Crystal record: LiGdGe2O6 (C2/c)

The starting structure is that of LiScSi2O6 (C2/c), with Sc replaced by Gd, and Si replaced by Ge.

Method
VASP relaxed the atoms and the lattice in PBE+U, with PBE PAW potentials (Li_sv, O, Ge_d, Gd), a 520 eV cutoff, Gaussian smearing of 0.05 eV, U = 6 eV on Gd f and 3×3×4 k-points along the computed cell's own vectors. The spins are collinear and spin–orbit coupling is left out, so no moment has an orbital part. An atom's moment is the part within a sphere round it, so the atoms' moments needn't add up to the cell's. In a test, a search of spin orders like the one below ended with antiparallel spins for three in four known antiferromagnets, and with parallel ones for seven in eight ferromagnets.

Computing times, on virtual CPUs of a shared server
Method | k-points | Work | Runs | Total CPU time
PBE+U (VASP) | 3×3×4 | 1 cell of 20 atoms, relaxed | 3 | 3.8 h
A total includes any relaxation, mostly from another method's geometry, and further runs for band edges, spin states, other properties or references, whose cells and meshes can differ.

The PBE+U formation energy is against the pure elements, each relaxed by the same method. It includes the fitted corrections of Wang et al. (2021) that the Materials Project uses: −0.687 eV for each O. In a test on known compounds, such values lay typically 0.05 eV per atom from measured enthalpies, and over 0.18 in one case of ten. It doesn't show whether the crystal is stable against other compounds.

Results
Property | Method and value
Net spin moment of the 20-atom cell | PBE+U gives 14.00 μB
Formation energy | PBE+U gives −2.636 eV/atom
Volume | PBE+U gives 13.72 Å³ per atom

In PBE+U the state given has parallel spins, and a gap at the computed k-points. Its spins started with sizes of 7 μB on Gd. The crystal was first relaxed from a start with parallel spins, and one other pattern of signs was then tried at that geometry. The first state is the one given. The other had antiparallel spins that cancel, and lay within 1 meV per atom of Gd of it, above or below. So small a difference leaves the true order open. The relaxation kept the symmetry of the atoms and their starting spins. Any distortions of under 0.02 Å were then averaged out.

Structure
The crystal is monoclinic (C2/c). Its 20-atom cell in POSCAR format:
LiGdGe2O6
1.0
5.1932 -4.9034 -0.0213
5.1932 4.9034 -0.0213
-2.0177 0 5.3965
Li O Ge Gd
2 12 4 2
Direct
0.2264 0.7736 0.25
0.7736 0.2264 0.75
0.4001 0.3142 0.0358
0.3142 0.4001 0.5358
0.5999 0.6858 0.9642
0.6858 0.5999 0.4642
0.8001 0.9594 0.8322
0.1435 0.6205 0.903
0.1999 0.0406 0.1678
0.9594 0.8001 0.3322
0.0406 0.1999 0.6678
0.8565 0.3795 0.097
0.6205 0.1435 0.403
0.3795 0.8565 0.597
0.7786 0.6136 0.2052
0.2214 0.3864 0.7948
0.6136 0.7786 0.7052
0.3864 0.2214 0.2948
0.8815 0.1185 0.25
0.1185 0.8815 0.75

Spin moments in μB, in the same order of atoms:
PBE+U: 0.00 0.00 0.00 0.00 0.00 0.00 −0.01 −0.01 −0.01 −0.01 −0.01 −0.01 −0.01 −0.01 0.00 0.00 0.00 0.00 6.84 6.84